Relaxed structures: Hf3TiN4

In Hf3TiN4, one Hf atom in 12 (site 1 of 2) was replaced by Zr, Nb or W. All runs used one cell of 32 atoms, in which the atoms and the lattice relaxed.

Hf3TiN4 (Pmmm), relaxed in r2SCAN (VASP):
{"group": "Pmmm", "cell": {"a": 3.159, "b": 4.454, "c": 6.303}, "sites": [["Hf", "1c", 0, 0, 0.5], ["Hf", "2t", 0.5, 0.5, 0.2424], ["N", "1e", 0, 0.5, 0], ["N", "1g", 0, 0.5, 0.5], ["N", "2s", 0.5, 0, 0.2488], ["Ti", "1a", 0, 0, 0]]}

Hf3TiN4 (Pmmm), relaxed in PBEsol (VASP):
{"group": "Pmmm", "cell": {"a": 3.139, "b": 4.433, "c": 6.265}, "sites": [["Hf", "1c", 0, 0, 0.5], ["Hf", "2t", 0.5, 0.5, 0.2434], ["N", "1e", 0, 0.5, 0], ["N", "1g", 0, 0.5, 0.5], ["N", "2s", 0.5, 0, 0.2462], ["Ti", "1a", 0, 0, 0]]}

Zr substituting for Hf (site 1 of 2) in Hf3TiN4 (Pmmm), 1 in 12, relaxed in r2SCAN (VASP):
{"group": "Fmm2", "cell": {"a": 8.918, "b": 12.65, "c": 12.623}, "sites": [["Hf", "4a", 0, 0, 0.0045], ["Hf", "4a", 0, 0, 0.5033], ["Hf", "4a", 0, 0, 0.7458], ["Hf", "8c", 0, 0.2494, 0.2461], ["Hf", "8c", 0, 0.2496, 0.5036], ["Hf", "16e", 0.2495, 0.1246, 0.3746], ["N", "8b", 0.25, 0.25, 0.0005], ["N", "8b", 0.25, 0.25, 0.2494], ["N", "8c", 0, 0.1249, 0.8751], ["N", "8c", 0, 0.1252, 0.625], ["N", "8c", 0, 0.1269, 0.1229], ["N", "8c", 0, 0.1271, 0.3768], ["N", "8d", 0.2462, 0, 0.7495], ["N", "8d", 0.2497, 0, 0.0005], ["Ti", "16e", 0.2485, 0.1239, 0.1257], ["Zr", "4a", 0, 0, 0.2466]]}

Zr substituting for Hf (site 1 of 2) in Hf3TiN4 (Pmmm), 1 in 12, relaxed in PBEsol (VASP):
{"group": "Fmm2", "cell": {"a": 8.874, "b": 12.57, "c": 12.544}, "sites": [["Hf", "4a", 0, 0, 0.4962], ["Hf", "4a", 0, 0, 0.7536], ["Hf", "4a", 0, 0, 0.9971], ["Hf", "8c", 0, 0.2496, 0.2533], ["Hf", "8c", 0, 0.2497, 0.9968], ["Hf", "16e", 0.2497, 0.1247, 0.1252], ["N", "8b", 0.25, 0.25, 0.2519], ["N", "8b", 0.25, 0.25, 0.4982], ["N", "8c", 0, 0.1249, 0.625], ["N", "8c", 0, 0.1251, 0.875], ["N", "8c", 0, 0.1265, 0.3766], ["N", "8c", 0, 0.1267, 0.1235], ["N", "8d", 0.247, 0, 0.7518], ["N", "8d", 0.2498, 0, 0.4982], ["Ti", "16e", 0.2488, 0.1243, 0.3746], ["Zr", "4a", 0, 0, 0.253]]}

Nb substituting for Hf (site 1 of 2) in Hf3TiN4 (Pmmm), 1 in 12, relaxed in r2SCAN (VASP):
{"group": "Fmm2", "cell": {"a": 8.898, "b": 12.615, "c": 12.591}, "sites": [["Hf", "4a", 0, 0, 0.0071], ["Hf", "4a", 0, 0, 0.5022], ["Hf", "4a", 0, 0, 0.7459], ["Hf", "8c", 0, 0.2477, 0.2461], ["Hf", "8c", 0, 0.2497, 0.5033], ["Hf", "16e", 0.2483, 0.124, 0.3739], ["N", "8b", 0.25, 0.25, 0.0006], ["N", "8b", 0.25, 0.25, 0.2494], ["N", "8c", 0, 0.1247, 0.8751], ["N", "8c", 0, 0.1254, 0.6251], ["N", "8c", 0, 0.1271, 0.1228], ["N", "8c", 0, 0.1276, 0.3771], ["N", "8d", 0.2462, 0, 0.7486], ["N", "8d", 0.2494, 0, 0.0004], ["Nb", "4a", 0, 0, 0.2474], ["Ti", "16e", 0.2484, 0.1227, 0.1261]]}

Nb substituting for Hf (site 1 of 2) in Hf3TiN4 (Pmmm), 1 in 12, relaxed in PBEsol (VASP):
{"group": "Fmm2", "cell": {"a": 8.853, "b": 12.534, "c": 12.512}, "sites": [["Hf", "4a", 0, 0, 0.4943], ["Hf", "4a", 0, 0, 0.7536], ["Hf", "4a", 0, 0, 0.998], ["Hf", "8c", 0, 0.2482, 0.2533], ["Hf", "8c", 0, 0.2499, 0.9969], ["Hf", "16e", 0.2486, 0.1242, 0.1259], ["N", "8b", 0.25, 0.25, 0.2519], ["N", "8b", 0.25, 0.25, 0.4981], ["N", "8c", 0, 0.1248, 0.6249], ["N", "8c", 0, 0.1252, 0.8749], ["N", "8c", 0, 0.1261, 0.3762], ["N", "8c", 0, 0.1266, 0.1237], ["N", "8d", 0.248, 0, 0.7526], ["N", "8d", 0.2497, 0, 0.4982], ["Nb", "4a", 0, 0, 0.2525], ["Ti", "16e", 0.2481, 0.1234, 0.3742]]}

W substituting for Hf (site 1 of 2) in Hf3TiN4 (Pmmm), 1 in 12, relaxed in r2SCAN (VASP):
{"group": "Fmm2", "cell": {"a": 8.885, "b": 12.602, "c": 12.566}, "sites": [["Hf", "4a", 0, 0, 0.009], ["Hf", "4a", 0, 0, 0.5024], ["Hf", "4a", 0, 0, 0.7461], ["Hf", "8c", 0, 0.2476, 0.2457], ["Hf", "8c", 0, 0.2499, 0.5033], ["Hf", "16e", 0.2468, 0.1237, 0.3732], ["N", "8b", 0.25, 0.25, 0.2495], ["N", "8b", 0.25, 0.25, 0.4999], ["N", "8c", 0, 0.1243, 0.8754], ["N", "8c", 0, 0.1252, 0.6252], ["N", "8c", 0, 0.1253, 0.1249], ["N", "8c", 0, 0.1283, 0.3776], ["N", "8d", 0.2475, 0, 0.7469], ["N", "8d", 0.2489, 0, 0.0002], ["Ti", "16e", 0.2454, 0.1251, 0.6249], ["W", "4a", 0, 0, 0.2524]]}

W substituting for Hf (site 1 of 2) in Hf3TiN4 (Pmmm), 1 in 12, relaxed in PBEsol (VASP):
{"group": "Fmm2", "cell": {"a": 8.838, "b": 12.519, "c": 12.49}, "sites": [["Hf", "4a", 0, 0, 0.493], ["Hf", "4a", 0, 0, 0.7532], ["Hf", "4a", 0, 0, 0.9973], ["Hf", "8c", 0, 0.2482, 0.2535], ["Hf", "8c", 0, 0.2499, 0.4969], ["Hf", "16e", 0.2479, 0.1241, 0.1263], ["N", "8b", 0.25, 0.25, 0.2519], ["N", "8b", 0.25, 0.25, 0.4985], ["N", "8c", 0, 0.1246, 0.6247], ["N", "8c", 0, 0.125, 0.3747], ["N", "8c", 0, 0.1252, 0.8748], ["N", "8c", 0, 0.1262, 0.1237], ["N", "8d", 0.2495, 0, 0.4984], ["N", "8d", 0.2496, 0, 0.7537], ["Ti", "16e", 0.2473, 0.1245, 0.8748], ["W", "4a", 0, 0, 0.2507]]}
